Relaxed structures: Cd2HgZnTe4

One point defect at a time was put into Cd2HgZnTe4: Zn vacancy; Cd-on-Zn antisite; Cd vacancy. The perfect cell has 32 atoms. Its lattice was held, and the atoms relaxed.

A neutral Zn vacancy in Cd2HgZnTe4 (Pmm2), 32-atom cell, relaxed in r2SCAN:
{"group": "Fmm2", "cell": {"a": 18.202, "b": 18.23, "c": 12.928}, "sites": [["Cd", "16e", 0.1211, 0.1213, 0.8708], ["Cd", "16e", 0.1269, 0.1174, 0.3794], ["Hg", "8b", 0.25, 0.25, 0.123], ["Hg", "8c", 0, 0.2467, 0.6378], ["Te", "8c", 0, 0.111, 0.7367], ["Te", "8c", 0, 0.1176, 0.2484], ["Te", "8d", 0.1235, 0, 0.011], ["Te", "8d", 0.1243, 0, 0.5196], ["Te", "16e", 0.1226, 0.2499, 0.9955], ["Te", "16e", 0.2496, 0.1186, 0.7441], ["Zn", "4a", 0, 0, 0.1242], ["Zn", "8d", 0.2499, 0, 0.6192]]}

A neutral Zn vacancy in Cd2HgZnTe4 (Pmm2), 32-atom cell, relaxed in PBEsol:
{"group": "Fmm2", "cell": {"a": 18.044, "b": 18.055, "c": 12.789}, "sites": [["Cd", "16e", 0.1203, 0.1211, 0.8701], ["Cd", "16e", 0.1267, 0.1169, 0.3799], ["Hg", "8b", 0.25, 0.25, 0.1234], ["Hg", "8c", 0, 0.2457, 0.6363], ["Te", "8c", 0, 0.1082, 0.7341], ["Te", "8c", 0, 0.1186, 0.2485], ["Te", "8d", 0.1215, 0, 0.5221], ["Te", "8d", 0.1239, 0, 0.0111], ["Te", "16e", 0.1227, 0.2498, 0.9953], ["Te", "16e", 0.2496, 0.1186, 0.7448], ["Zn", "4a", 0, 0, 0.1248], ["Zn", "8d", 0.249, 0, 0.6191]]}

A neutral Cd-on-Zn antisite in Cd2HgZnTe4 (Pmm2), 32-atom cell, relaxed in r2SCAN:
{"group": "Fmm2", "cell": {"a": 18.202, "b": 18.23, "c": 12.928}, "sites": [["Cd", "4a", 0, 0, 0.624], ["Cd", "16e", 0.1261, 0.1211, 0.877], ["Cd", "16e", 0.1263, 0.1215, 0.3733], ["Hg", "8b", 0.25, 0.25, 0.1259], ["Hg", "8c", 0, 0.2469, 0.125], ["Te", "8c", 0, 0.1174, 0.2464], ["Te", "8c", 0, 0.1255, 0.751], ["Te", "8d", 0.1235, 0, 0.0138], ["Te", "8d", 0.1324, 0, 0.508], ["Te", "16e", 0.1253, 0.2495, 0.4958], ["Te", "16e", 0.2492, 0.1187, 0.7439], ["Zn", "4a", 0, 0, 0.126], ["Zn", "8d", 0.2471, 0, 0.1251]]}

A neutral Cd-on-Zn antisite in Cd2HgZnTe4 (Pmm2), 32-atom cell, relaxed in PBEsol:
{"group": "Fmm2", "cell": {"a": 18.044, "b": 18.055, "c": 12.789}, "sites": [["Cd", "4a", 0, 0, 0.6241], ["Cd", "16e", 0.1261, 0.121, 0.8769], ["Cd", "16e", 0.1262, 0.1215, 0.3733], ["Hg", "8b", 0.25, 0.25, 0.1254], ["Hg", "8c", 0, 0.2471, 0.125], ["Te", "8c", 0, 0.1176, 0.2465], ["Te", "8c", 0, 0.1255, 0.7511], ["Te", "8d", 0.1236, 0, 0.0137], ["Te", "8d", 0.1321, 0, 0.5081], ["Te", "16e", 0.1252, 0.2495, 0.4958], ["Te", "16e", 0.2493, 0.1189, 0.7441], ["Zn", "4a", 0, 0, 0.1258], ["Zn", "8d", 0.2472, 0, 0.1252]]}

A neutral Cd vacancy in Cd2HgZnTe4 (Pmm2), 32-atom cell, relaxed in r2SCAN:
31
Lattice="-9.101 0 6.4639 9.101 0 6.4639 0 9.1149 6.4639" pbc="T T T"
Te 0 4.742 4.746
Te 0 0.034 4.893
Cd 0 2.464 6.399
Cd -4.556 2.373 6.464
Cd 4.556 2.373 6.464
Te -2.059 6.701 8.004
Te 2.059 6.701 8.004
Te -6.843 2.369 8.159
Te -2.256 2.399 8.155
Te 2.256 2.399 8.155
Te 6.843 2.369 8.159
Hg -2.285 8.966 9.612
Hg 2.285 8.966 9.612
Zn -6.902 4.566 9.721
Zn -2.278 4.631 9.653
Zn 2.278 4.631 9.653
Zn 6.902 4.566 9.721
Hg -2.144 0.027 9.778
Hg 2.144 0.027 9.778
Te 0 4.549 11.139
Te -4.562 4.588 11.126
Te 4.562 4.588 11.126
Te -4.553 9.113 11.36
Te 4.553 9.113 11.36
Cd 0 2.268 12.868
Cd 0 6.777 12.93
Cd -4.641 6.769 12.987
Cd 4.641 6.769 12.987
Te -2.295 6.746 14.618
Te 2.295 6.746 14.618
Te 0 8.874 18.021

A neutral Cd vacancy in Cd2HgZnTe4 (Pmm2), 32-atom cell, relaxed in PBEsol:
31
Lattice="-9.0222 0 6.3945 9.0222 0 6.3945 0 9.0274 6.3945" pbc="T T T"
Te 0 4.742 4.735
Te 0 0.035 4.838
Cd 0 2.445 6.327
Cd -4.513 2.348 6.393
Cd 4.513 2.348 6.393
Te -1.999 6.647 7.886
Te 1.999 6.647 7.886
Te -6.787 2.349 8.07
Te 6.787 2.349 8.07
Te -2.233 2.367 8.07
Te 2.233 2.367 8.07
Zn -2.253 4.595 9.539
Zn 2.253 4.595 9.539
Hg -2.259 8.888 9.502
Hg 2.259 8.888 9.502
Zn -6.85 4.525 9.63
Zn 6.85 4.525 9.63
Hg -2.127 0.017 9.683
Hg 2.127 0.017 9.683
Te -4.521 4.548 11.006
Te 0 4.499 11.019
Te 4.521 4.548 11.006
Te -4.508 9.02 11.233
Te 4.508 9.02 11.233
Cd 0 2.228 12.724
Cd 0 6.709 12.79
Cd -4.612 6.704 12.855
Cd 4.612 6.704 12.855
Te -2.278 6.683 14.459
Te 2.278 6.683 14.459
Te 0 8.745 17.854
